Relaxed structures: VSi2

The crystal structure of VSi2 was changed from P6422 to P6222, Fddd or fluorite. The composition was held, and the atoms and the lattice relaxed within each structure's symmetry.

VSi2 (P6422), relaxed in mBEEF (VASP):
{"group": "P6_422", "cell": {"a": 4.523, "c": 6.287}, "sites": [["Si", "6i", 0.1621, 0.3242, 0], ["V", "3c", 0, 0.5, "1/3"]]}

VSi2 (P6222), relaxed in mBEEF (VASP):
{"group": "P6_222", "cell": {"a": 4.523, "c": 6.287}, "sites": [["Si", "6i", 0.1621, 0.3242, 0], ["V", "3c", 0, 0.5, "2/3"]]}

VSi2 (Fddd), relaxed in r2SCAN (our DFT code):
{"group": "Fddd", "origin": 2, "cell": {"a": 4.508, "b": 7.963, "c": 8.362}, "sites": [["Si", "16f", 0.125, 0.2853, 0.125], ["V", "8b", 0.125, 0.125, 0.625]]}

VSi2 (Fddd), relaxed in mBEEF (VASP):
{"group": "Fddd", "origin": 2, "cell": {"a": 4.495, "b": 7.995, "c": 8.279}, "sites": [["Si", "16f", 0.125, 0.2856, 0.125], ["V", "8b", 0.125, 0.125, 0.625]]}

VSi2 (Fm-3m), unstable to distortion according to a learned potential, relaxed in r2SCAN (our DFT code):
{"group": "Fm-3m", "cell": {"a": 5.705}, "sites": [["Si", "8c", 0.25, 0.25, 0.25], ["V", "4a", 0, 0, 0]]}

VSi2 (Fm-3m), unstable to distortion according to a learned potential, relaxed in PBEsol (our DFT code):
{"group": "Fm-3m", "cell": {"a": 5.671}, "sites": [["Si", "8c", 0.25, 0.25, 0.25], ["V", "4a", 0, 0, 0]]}

VSi2 (Fm-3m), unstable to distortion according to a learned potential, relaxed in mBEEF (VASP):
{"group": "Fm-3m", "cell": {"a": 5.692}, "sites": [["Si", "8c", 0.25, 0.25, 0.25], ["V", "4a", 0, 0, 0]]}
